Relaxed structures: InAl3As2P2

A uniaxial stress strained InAl3As2P2 along [11-20]. Positive strain is tensile. Indices refer to the conventional cell of the ordered crystal (P3m1). The atoms and the rest of the lattice relaxed, so that the only stress is the imposed one.

InAl3As2P2 (P3m1), relaxed in HSE06 (VASP):
{"group": "P3m1", "cell": {"a": 4.008, "c": 13.174}, "sites": [["Al", "1a", 0, 0, 0.2573], ["Al", "1c", "2/3", "1/3", 0.007], ["Al", "1c", "2/3", "1/3", 0.4931], ["As", "1a", 0, 0, 0.9449], ["As", "1c", "2/3", "1/3", 0.1941], ["In", "1a", 0, 0, 0.7449], ["P", "1a", 0, 0, 0.4378], ["P", "1c", "2/3", "1/3", 0.6728]]}

InAl3As2P2 (P3m1), relaxed in LDA (VASP):
{"group": "P3m1", "cell": {"a": 3.98, "c": 13.08}, "sites": [["Al", "1a", 0, 0, 0.2573], ["Al", "1c", "2/3", "1/3", 0.0065], ["Al", "1c", "2/3", "1/3", 0.4934], ["As", "1a", 0, 0, 0.9443], ["As", "1c", "2/3", "1/3", 0.1938], ["In", "1a", 0, 0, 0.7452], ["P", "1a", 0, 0, 0.4382], ["P", "1c", "2/3", "1/3", 0.6733]]}

InAl3As2P2 (P3m1), relaxed in OFR2 (VASP):
{"group": "P3m1", "cell": {"a": 3.997, "c": 13.153}, "sites": [["Al", "1a", 0, 0, 0.2572], ["Al", "1c", "2/3", "1/3", 0.0069], ["Al", "1c", "2/3", "1/3", 0.4932], ["As", "1a", 0, 0, 0.9448], ["As", "1c", "2/3", "1/3", 0.1938], ["In", "1a", 0, 0, 0.7455], ["P", "1a", 0, 0, 0.4378], ["P", "1c", "2/3", "1/3", 0.6728]]}

InAl3As2P2 (P3m1), -0.5% uniaxial strain along [11-20], relaxed in HSE06 (VASP):
{"group": "Cm", "cell": {"a": 6.954, "b": 3.988, "c": 13.185, "beta": 90.0}, "sites": [["Al", "2a", 0.3335, 0, 0.5068], ["Al", "2a", 0.3335, 0, 0.9929], ["Al", "2a", 0.4998, 0.5, 0.7426], ["As", "2a", 0.0009, 0, 0.0551], ["As", "2a", 0.3324, 0, 0.806], ["In", "2a", 0.5, 0.5, 0.2549], ["P", "2a", 0.0008, 0, 0.5623], ["P", "2a", 0.3324, 0, 0.3273]]}

InAl3As2P2 (P3m1), -0.5% uniaxial strain along [11-20], relaxed in PBEsol (GPAW):
{"group": "Cm", "cell": {"a": 6.952, "b": 3.987, "c": 13.173, "beta": 90.0}, "sites": [["Al", "2a", 0.3335, 0, 0.5066], ["Al", "2a", 0.3336, 0, 0.9934], ["Al", "2a", 0.4998, 0.5, 0.7424], ["As", "2a", 0.001, 0, 0.0558], ["As", "2a", 0.3323, 0, 0.8062], ["In", "2a", 0.4999, 0.5, 0.255], ["P", "2a", 0.0009, 0, 0.5618], ["P", "2a", 0.3323, 0, 0.3269]]}

InAl3As2P2 (P3m1), -0.5% uniaxial strain along [11-20], relaxed in r2SCAN (VASP):
{"group": "Cm", "cell": {"a": 6.953, "b": 3.988, "c": 13.197, "beta": 90.0}, "sites": [["Al", "2a", 0.3335, 0, 0.5067], ["Al", "2a", 0.3335, 0, 0.9928], ["Al", "2a", 0.4998, 0.5, 0.7426], ["As", "2a", 0.0009, 0, 0.0549], ["As", "2a", 0.3324, 0, 0.8062], ["In", "2a", 0.5, 0.5, 0.2547], ["P", "2a", 0.0008, 0, 0.5624], ["P", "2a", 0.3324, 0, 0.3276]]}

InAl3As2P2 (P3m1), -0.5% uniaxial strain along [11-20], relaxed in OFR2 (VASP):
{"group": "Cm", "cell": {"a": 6.936, "b": 3.977, "c": 13.163, "beta": 90.0}, "sites": [["Al", "2a", 0.3337, 0, 0.5067], ["Al", "2a", 0.3338, 0, 0.993], ["Al", "2a", 0.4995, 0.5, 0.7427], ["As", "2a", 0.0012, 0, 0.0553], ["As", "2a", 0.3321, 0, 0.8063], ["In", "2a", 0.4999, 0.5, 0.2544], ["P", "2a", 0.0009, 0, 0.5623], ["P", "2a", 0.3323, 0, 0.3273]]}

InAl3As2P2 (P3m1), -1% uniaxial strain along [11-20], relaxed in HSE06 (VASP):
{"group": "Cm", "cell": {"a": 6.965, "b": 3.968, "c": 13.195, "beta": 90.0}, "sites": [["Al", "2a", 0.3336, 0, 0.5067], ["Al", "2a", 0.3337, 0, 0.9928], ["Al", "2a", 0.4997, 0.5, 0.7425], ["As", "2a", 0.0019, 0, 0.0552], ["As", "2a", 0.3315, 0, 0.8061], ["In", "2a", 0.4999, 0.5, 0.2548], ["P", "2a", 0.0016, 0, 0.5623], ["P", "2a", 0.3314, 0, 0.3275]]}

InAl3As2P2 (P3m1), -1% uniaxial strain along [11-20], relaxed in PBEsol (GPAW):
{"group": "Cm", "cell": {"a": 6.965, "b": 3.967, "c": 13.184, "beta": 90.0}, "sites": [["Al", "2a", 0.3337, 0, 0.5066], ["Al", "2a", 0.3338, 0, 0.9932], ["Al", "2a", 0.4996, 0.5, 0.7423], ["As", "2a", 0.002, 0, 0.0559], ["As", "2a", 0.3313, 0, 0.8063], ["In", "2a", 0.4999, 0.5, 0.2548], ["P", "2a", 0.0017, 0, 0.5618], ["P", "2a", 0.3313, 0, 0.327]]}

InAl3As2P2 (P3m1), -1% uniaxial strain along [11-20], relaxed in r2SCAN (VASP):
{"group": "Cm", "cell": {"a": 6.965, "b": 3.968, "c": 13.207, "beta": 90.0}, "sites": [["Al", "2a", 0.3336, 0, 0.5067], ["Al", "2a", 0.3337, 0, 0.9927], ["Al", "2a", 0.4997, 0.5, 0.7426], ["As", "2a", 0.0019, 0, 0.055], ["As", "2a", 0.3315, 0, 0.8063], ["In", "2a", 0.4999, 0.5, 0.2545], ["P", "2a", 0.0015, 0, 0.5625], ["P", "2a", 0.3314, 0, 0.3277]]}

InAl3As2P2 (P3m1), -1% uniaxial strain along [11-20], relaxed in OFR2 (VASP):
{"group": "Cm", "cell": {"a": 6.948, "b": 3.957, "c": 13.173, "beta": 90.0}, "sites": [["Al", "2a", 0.334, 0, 0.5066], ["Al", "2a", 0.3342, 0, 0.9929], ["Al", "2a", 0.499, 0.5, 0.7426], ["As", "2a", 0.0024, 0, 0.0553], ["As", "2a", 0.3309, 0, 0.8064], ["In", "2a", 0.4998, 0.5, 0.2543], ["P", "2a", 0.0019, 0, 0.5624], ["P", "2a", 0.3312, 0, 0.3275]]}

InAl3As2P2 (P3m1), -1.5% uniaxial strain along [11-20], relaxed in HSE06 (VASP):
{"group": "Cm", "cell": {"a": 6.977, "b": 3.948, "c": 13.205, "beta": 90.01}, "sites": [["Al", "2a", 0.3338, 0, 0.5067], ["Al", "2a", 0.3339, 0, 0.9927], ["Al", "2a", 0.4995, 0.5, 0.7424], ["As", "2a", 0.0028, 0, 0.0553], ["As", "2a", 0.3307, 0, 0.8062], ["In", "2a", 0.4999, 0.5, 0.2547], ["P", "2a", 0.0023, 0, 0.5624], ["P", "2a", 0.3305, 0, 0.3276]]}

InAl3As2P2 (P3m1), -1.5% uniaxial strain along [11-20], relaxed in PBEsol (GPAW):
{"group": "Cm", "cell": {"a": 6.977, "b": 3.947, "c": 13.194, "beta": 90.0}, "sites": [["Al", "2a", 0.3339, 0, 0.5065], ["Al", "2a", 0.334, 0, 0.9931], ["Al", "2a", 0.4994, 0.5, 0.7422], ["As", "2a", 0.003, 0, 0.056], ["As", "2a", 0.3303, 0, 0.8064], ["In", "2a", 0.4998, 0.5, 0.2547], ["P", "2a", 0.0026, 0, 0.5619], ["P", "2a", 0.3303, 0, 0.3271]]}

InAl3As2P2 (P3m1), -1.5% uniaxial strain along [11-20], relaxed in r2SCAN (VASP):
{"group": "Cm", "cell": {"a": 6.977, "b": 3.948, "c": 13.216, "beta": 90.01}, "sites": [["Al", "2a", 0.3338, 0, 0.5066], ["Al", "2a", 0.3339, 0, 0.9926], ["Al", "2a", 0.4995, 0.5, 0.7425], ["As", "2a", 0.0029, 0, 0.0551], ["As", "2a", 0.3306, 0, 0.8064], ["In", "2a", 0.4999, 0.5, 0.2544], ["P", "2a", 0.0023, 0, 0.5626], ["P", "2a", 0.3304, 0, 0.3278]]}

InAl3As2P2 (P3m1), -1.5% uniaxial strain along [11-20], relaxed in LDA (VASP):
{"group": "Cm", "cell": {"a": 6.93, "b": 3.92, "c": 13.112, "beta": 90.0}, "sites": [["Al", "2a", 0.3339, 0, 0.5064], ["Al", "2a", 0.334, 0, 0.9932], ["Al", "2a", 0.4995, 0.5, 0.7424], ["As", "2a", 0.003, 0, 0.0559], ["As", "2a", 0.3304, 0, 0.8065], ["In", "2a", 0.4998, 0.5, 0.2544], ["P", "2a", 0.0026, 0, 0.562], ["P", "2a", 0.3302, 0, 0.327]]}

InAl3As2P2 (P3m1), -1.5% uniaxial strain along [11-20], relaxed in OFR2 (VASP):
{"group": "Cm", "cell": {"a": 6.96, "b": 3.937, "c": 13.183, "beta": 90.0}, "sites": [["Al", "2a", 0.3343, 0, 0.5066], ["Al", "2a", 0.3345, 0, 0.9928], ["Al", "2a", 0.4986, 0.5, 0.7425], ["As", "2a", 0.0035, 0, 0.0554], ["As", "2a", 0.3297, 0, 0.8065], ["In", "2a", 0.4997, 0.5, 0.2541], ["P", "2a", 0.0028, 0, 0.5625], ["P", "2a", 0.3302, 0, 0.3276]]}

InAl3As2P2 (P3m1), -1.5% uniaxial strain along [11-20], other dimensions held, relaxed in HSE06 (VASP):
{"group": "Cm", "cell": {"a": 6.942, "b": 3.948, "c": 13.174, "beta": 90.0}, "sites": [["Al", "2a", 0.3337, 0, 0.5067], ["Al", "2a", 0.3338, 0, 0.9927], ["Al", "2a", 0.4997, 0.5, 0.7424], ["As", "2a", 0.0021, 0, 0.0553], ["As", "2a", 0.3313, 0, 0.8063], ["In", "2a", 0.4999, 0.5, 0.2545], ["P", "2a", 0.0018, 0, 0.5624], ["P", "2a", 0.3311, 0, 0.3276]]}

InAl3As2P2 (P3m1), -1.5% uniaxial strain along [11-20], other dimensions held, relaxed in PBEsol (GPAW):
{"group": "Cm", "cell": {"a": 6.94, "b": 3.947, "c": 13.162, "beta": 90.0}, "sites": [["Al", "2a", 0.3338, 0, 0.5066], ["Al", "2a", 0.3339, 0, 0.9931], ["Al", "2a", 0.4995, 0.5, 0.7422], ["As", "2a", 0.0024, 0, 0.056], ["As", "2a", 0.331, 0, 0.8064], ["In", "2a", 0.4998, 0.5, 0.2546], ["P", "2a", 0.002, 0, 0.5619], ["P", "2a", 0.331, 0, 0.3272]]}

InAl3As2P2 (P3m1), -1.5% uniaxial strain along [11-20], other dimensions held, relaxed in r2SCAN (VASP):
{"group": "Cm", "cell": {"a": 6.941, "b": 3.948, "c": 13.187, "beta": 90.0}, "sites": [["Al", "2a", 0.3337, 0, 0.5067], ["Al", "2a", 0.3338, 0, 0.9926], ["Al", "2a", 0.4997, 0.5, 0.7425], ["As", "2a", 0.0022, 0, 0.0551], ["As", "2a", 0.3313, 0, 0.8064], ["In", "2a", 0.4999, 0.5, 0.2543], ["P", "2a", 0.0018, 0, 0.5626], ["P", "2a", 0.3311, 0, 0.3279]]}

InAl3As2P2 (P3m1), -1.5% uniaxial strain along [11-20], other dimensions held, relaxed in OFR2 (VASP):
{"group": "Cm", "cell": {"a": 6.924, "b": 3.937, "c": 13.153, "beta": 90.0}, "sites": [["Al", "2a", 0.334, 0, 0.5066], ["Al", "2a", 0.3342, 0, 0.9928], ["Al", "2a", 0.4991, 0.5, 0.7425], ["As", "2a", 0.0026, 0, 0.0554], ["As", "2a", 0.3307, 0, 0.8065], ["In", "2a", 0.4998, 0.5, 0.254], ["P", "2a", 0.0021, 0, 0.5624], ["P", "2a", 0.3309, 0, 0.3276]]}
